Relaxed structures: TaNbW2

In TaNbW2, one Ta atom in 8 was replaced by Ti or Hf. All runs used one cell of 32 atoms, in which the atoms and the lattice relaxed.

TaNbW2 (P4/mmm), relaxed in HSE06:
{"group": "P4/mmm", "cell": {"a": 3.218, "c": 6.449}, "sites": [["Nb", "1b", 0, 0, 0.5], ["Ta", "1a", 0, 0, 0], ["W", "2h", 0.5, 0.5, 0.2511]]}

Ti substituting for Ta in TaNbW2 (P4/mmm), 1 in 8, relaxed in r2SCAN:
{"group": "I4/mmm", "cell": {"a": 9.11, "c": 12.914}, "sites": [["Nb", "4d", 0, 0.5, 0.25], ["Nb", "4e", 0, 0, 0.2489], ["Nb", "8f", 0.25, 0.25, 0.25], ["Ta", "2b", 0, 0, 0.5], ["Ta", "4c", 0, 0.5, 0], ["Ta", "8h", 0.2489, 0.2489, 0], ["Ti", "2a", 0, 0, 0], ["W", "16n", 0, 0.2498, 0.3748], ["W", "16n", 0, 0.2499, 0.1252]]}

Ti substituting for Ta in TaNbW2 (P4/mmm), 1 in 8, relaxed in PBEsol:
{"group": "I4/mmm", "cell": {"a": 9.056, "c": 12.819}, "sites": [["Nb", "4d", 0, 0.5, 0.25], ["Nb", "4e", 0, 0, 0.249], ["Nb", "8f", 0.25, 0.25, 0.25], ["Ta", "2b", 0, 0, 0.5], ["Ta", "4c", 0, 0.5, 0], ["Ta", "8h", 0.249, 0.249, 0], ["Ti", "2a", 0, 0, 0], ["W", "16n", 0, 0.2496, 0.1252], ["W", "16n", 0, 0.2498, 0.3747]]}

Ti substituting for Ta in TaNbW2 (P4/mmm), 1 in 8, relaxed in r2SCAN+SOC:
{"group": "I4/mmm", "cell": {"a": 9.113, "c": 12.905}, "sites": [["Nb", "4d", 0, 0.5, 0.25], ["Nb", "4e", 0, 0, 0.2489], ["Nb", "8f", 0.25, 0.25, 0.25], ["Ta", "2b", 0, 0, 0.5], ["Ta", "4c", 0, 0.5, 0], ["Ta", "8h", 0.249, 0.249, 0], ["Ti", "2a", 0, 0, 0], ["W", "16n", 0, 0.2498, 0.3749], ["W", "16n", 0, 0.2499, 0.1252]]}

Ti substituting for Ta in TaNbW2 (P4/mmm), 1 in 8, relaxed in HSE06:
{"group": "I4/mmm", "cell": {"a": 9.091, "c": 12.892}, "sites": [["Nb", "4d", 0, 0.5, 0.25], ["Nb", "4e", 0, 0, 0.2487], ["Nb", "8f", 0.25, 0.25, 0.25], ["Ta", "2b", 0, 0, 0.5], ["Ta", "4c", 0, 0.5, 0], ["Ta", "8h", 0.2487, 0.2487, 0], ["Ti", "2a", 0, 0, 0], ["W", "16n", 0, 0.2498, 0.3745], ["W", "16n", 0, 0.2498, 0.1256]]}

Hf substituting for Ta in TaNbW2 (P4/mmm), 1 in 8, relaxed in r2SCAN:
{"group": "I4/mmm", "cell": {"a": 9.135, "c": 12.946}, "sites": [["Hf", "2a", 0, 0, 0], ["Nb", "4d", 0, 0.5, 0.25], ["Nb", "4e", 0, 0, 0.2499], ["Nb", "8f", 0.25, 0.25, 0.25], ["Ta", "2b", 0, 0, 0.5], ["Ta", "4c", 0, 0.5, 0], ["Ta", "8h", 0.2498, 0.2498, 0], ["W", "16n", 0, 0.2493, 0.3751], ["W", "16n", 0, 0.2529, 0.1267]]}

Hf substituting for Ta in TaNbW2 (P4/mmm), 1 in 8, relaxed in PBEsol:
{"group": "I4/mmm", "cell": {"a": 9.08, "c": 12.854}, "sites": [["Hf", "2a", 0, 0, 0], ["Nb", "4d", 0, 0.5, 0.25], ["Nb", "4e", 0, 0, 0.2501], ["Nb", "8f", 0.25, 0.25, 0.25], ["Ta", "2b", 0, 0, 0.5], ["Ta", "4c", 0, 0.5, 0], ["Ta", "8h", 0.2499, 0.2499, 0], ["W", "16n", 0, 0.2494, 0.375], ["W", "16n", 0, 0.2526, 0.1266]]}

Hf substituting for Ta in TaNbW2 (P4/mmm), 1 in 8, relaxed in r2SCAN+SOC:
{"group": "I4/mmm", "cell": {"a": 9.137, "c": 12.939}, "sites": [["Hf", "2a", 0, 0, 0], ["Nb", "4d", 0, 0.5, 0.25], ["Nb", "4e", 0, 0, 0.2498], ["Nb", "8f", 0.25, 0.25, 0.25], ["Ta", "2b", 0, 0, 0.5], ["Ta", "4c", 0, 0.5, 0], ["Ta", "8h", 0.2498, 0.2498, 0], ["W", "16n", 0, 0.2493, 0.3752], ["W", "16n", 0, 0.253, 0.1267]]}

Hf substituting for Ta in TaNbW2 (P4/mmm), 1 in 8, relaxed in HSE06:
{"group": "I4/mmm", "cell": {"a": 9.119, "c": 12.923}, "sites": [["Hf", "2a", 0, 0, 0], ["Nb", "4d", 0, 0.5, 0.25], ["Nb", "4e", 0, 0, 0.2497], ["Nb", "8f", 0.25, 0.25, 0.25], ["Ta", "2b", 0, 0, 0.5], ["Ta", "4c", 0, 0.5, 0], ["Ta", "8h", 0.2496, 0.2496, 0], ["W", "16n", 0, 0.2492, 0.3748], ["W", "16n", 0, 0.2532, 0.1272]]}
